Relaxed structures: TaSi2

The crystal structure of TaSi2 was changed from MoSi2 type to P6222 or fluorite. The composition was held, and the atoms and the lattice relaxed within each structure's symmetry.

TaSi2 (I4/mmm), relaxed in PBEsol (Quantum ESPRESSO):
{"group": "I4/mmm", "cell": {"a": 3.254, "c": 8.156}, "sites": [["Si", "4e", 0, 0, 0.3316], ["Ta", "2a", 0, 0, 0]]}

TaSi2 (I4/mmm), relaxed in r2SCAN+rVV10 (VASP):
{"group": "I4/mmm", "cell": {"a": 3.264, "c": 8.148}, "sites": [["Si", "4e", 0, 0, 0.3315], ["Ta", "2a", 0, 0, 0]]}

TaSi2 (P6222), relaxed in r2SCAN+rVV10 (VASP):
{"group": "P6_222", "cell": {"a": 4.77, "c": 6.564}, "sites": [["Si", "6j", 0.1587, 0.3174, 0.5], ["Ta", "3d", 0, 0.5, "1/6"]]}

TaSi2 (Fm-3m), unstable to distortion according to a learned potential, relaxed in PBEsol (Quantum ESPRESSO):
{"group": "Fm-3m", "cell": {"a": 5.988}, "sites": [["Si", "8c", 0.25, 0.25, 0.25], ["Ta", "4a", 0, 0, 0]]}

TaSi2 (Fm-3m), unstable to distortion according to a learned potential, relaxed in PBE (GPAW):
{"group": "Fm-3m", "cell": {"a": 6.062}, "sites": [["Si", "8c", 0.25, 0.25, 0.25], ["Ta", "4a", 0, 0, 0]]}

TaSi2 (Fm-3m), unstable to distortion according to a learned potential, relaxed in r2SCAN+rVV10 (VASP):
{"group": "Fm-3m", "cell": {"a": 6.011}, "sites": [["Si", "8c", 0.25, 0.25, 0.25], ["Ta", "4a", 0, 0, 0]]}
